Computed properties of Cs3AuTe (P63/mmc)

Cs3AuTe was modelled from Cs3AgS (P63/mmc; itself made from Cs3AuO by substitution) by replacing Ag by Au, then replacing S by Te.

Method
VASP relaxed the cell in r2SCAN, with PBE PAW potentials (Te, Cs_sv, Au), a 450 eV cutoff, Gaussian smearing of 0.02 eV. That geometry also served for the hybrid HSE06@PBE (GPAW). A copy was also relaxed with PBEsol (Quantum ESPRESSO).

Computing times, on virtual CPUs of a shared server
Method | k-points | One run
r2SCAN (VASP) | 3×3×3 | not given
r2SCAN (GPAW) | 3×3×3 | 15 min on 8 CPUs
PBEsol (Quantum ESPRESSO) | 3×3×3 | not given
rSCAN (GPAW) | 3×3×3 | 14 min on 4 CPUs
HSE06@PBE (GPAW) | 2×2×2 | 2.4 min on 4 CPUs
One run is the wall time to compute the 10-atom cell from scratch, at fixed geometry with those k-points, plus any analysis of its bands, orbitals and charges, which differs between methods.

A machine-learned potential finds that this structure, once disturbed, distorts and gains at least 117 meV per atom. Spin-orbit coupling is left out of the properties listed below, though the crystal holds Te.

Structure
The crystal is hexagonal (P63/mmc). Its primitive cell in extended XYZ format, in Å:
10
Lattice="8.5694 0 0 -4.2847 7.4213 0 0 0 9.9984" pbc="T T T"
Te 0 0 0
Te 0 0 4.999
Au 4.285 2.474 2.5
Au 0 4.948 7.499
Cs 0 2.578 2.5
Cs 6.337 1.289 7.499
Cs 2.232 1.289 7.499
Cs 2.052 6.132 2.5
Cs -2.052 6.132 2.5
Cs 4.285 4.843 7.499

Properties
Property | r2SCAN | HSE06@PBE | PBEsol
Band gap (eV) | 2.29 | 2.67 | 2.00
Formation energy (eV/atom) | −0.616 | n/a | −0.421
Volume per atom (Å³) | 63.59 | n/a | 60.14
Harmonic-mean electron mass (m_e) | 0.590 | n/a | 0.583
Harmonic-mean hole mass (m_e) | 2.92 | n/a | 2.68

In r2SCAN the gap is nearly direct; the valence edge is mainly Te p.

Stability
At 0 K, the machine-learned potential PET-OMAD-S finds it unstable, with imaginary vibration at the zone centre (down to 27i cm⁻¹).